Computed properties of Pt2Co5Ni3 (P3m1)

This crystal was modelled from Ru2Co5Ni3 (P3m1; itself made from Co by substitution) by replacing Ru by Pt.

r2SCAN: meta-GGA DFT (VASP), gave the structure
PBEsol: plane-wave DFT (VASP), relaxed for itself
PET-OMat-S: machine-learned potential, relaxed for itself
BEEF-vdW: plane-wave DFT (VASP), at the r2SCAN geometry

Computing times, on virtual CPUs of a shared Intel Xeon server
Method | k-points | One run
r2SCAN (VASP) | 14×14×2 | not given
r2SCAN (GPAW) | 14×14×2 | 60 min on 8 CPUs
PBEsol (VASP) | 14×14×2 | not given
BEEF-vdW (VASP) | 14×14×2 | not given
PET-OMat-S | n/a | under 1 s on 1 CPU
PBEsol+DMFT (w2dynamics) | 20×20×2 | not given
One run is the wall time to compute the 10-atom cell from scratch, at fixed geometry with those k-points, plus any analysis of its bands, orbitals and charges, which differs between methods. DMFT's k-points and times are for primitive cells, which can have fewer atoms, and one run covers its bands and all the iterations of its loop.

r2SCAN tends to overstate a metal's moments. BEEF-vdW is a GGA with nonlocal correlation for dispersion forces, fitted with surface chemistry in mind. The density of states is a broadened average over interpolated bands, and can be 20% or more from the value at the Fermi level itself. The spins were started parallel, and another order may lie lower.

The crystal is trigonal (P3m1). Its primitive cell in POSCAR format:
Pt2Co5Ni3
1.0
2.5893 0 0
-1.2946 2.2424 0
0 0 20.4969
Co Ni Pt
5 3 2
Direct
0.6667 0.3333 0.0486
0 0 0.1432
0.6667 0.3333 0.2372
0 0 0.5468
0.6667 0.3333 0.8571
0.6667 0.3333 0.453
0 0 0.7628
0 0 0.9528
0 0 0.3443
0.6667 0.3333 0.6542

At 0 K, PET-OMat-S finds no imaginary vibration at the zone centre.

Formation energy (eV/atom): r2SCAN gives 0.019, PBEsol gives 0.046, PET-OMat-S gives 0.026
Spin moment per atom (μB): r2SCAN gives 1.20, PBEsol gives 1.13, BEEF-vdW gives 1.14
Volume per atom (Å³): r2SCAN gives 11.90, PBEsol gives 11.63, PET-OMat-S gives 12.09
Bulk modulus (GPa): PET-OMat-S gives 203
Density of states at E_F (states/eV per atom): r2SCAN gives 0.97, PBEsol gives 1.07, BEEF-vdW gives 1.11

It has no band gap in r2SCAN, and the states at the Fermi level are mainly Co d and Ni d. Dynamical mean-field theory (PBEsol+DMFT in w2dynamics; U = 7.3 eV and J = 0.88 eV on Co d; U = 8.5 eV and J = 0.93 eV on Ni d) describes the paramagnet at 600 K. Such results depend on U and J. The paramagnet is a metal whose quasiparticles are damped, so its mass enhancement is rough. It has a mass enhancement of 2.8 and unscreened d moments of up to 1.4 μB.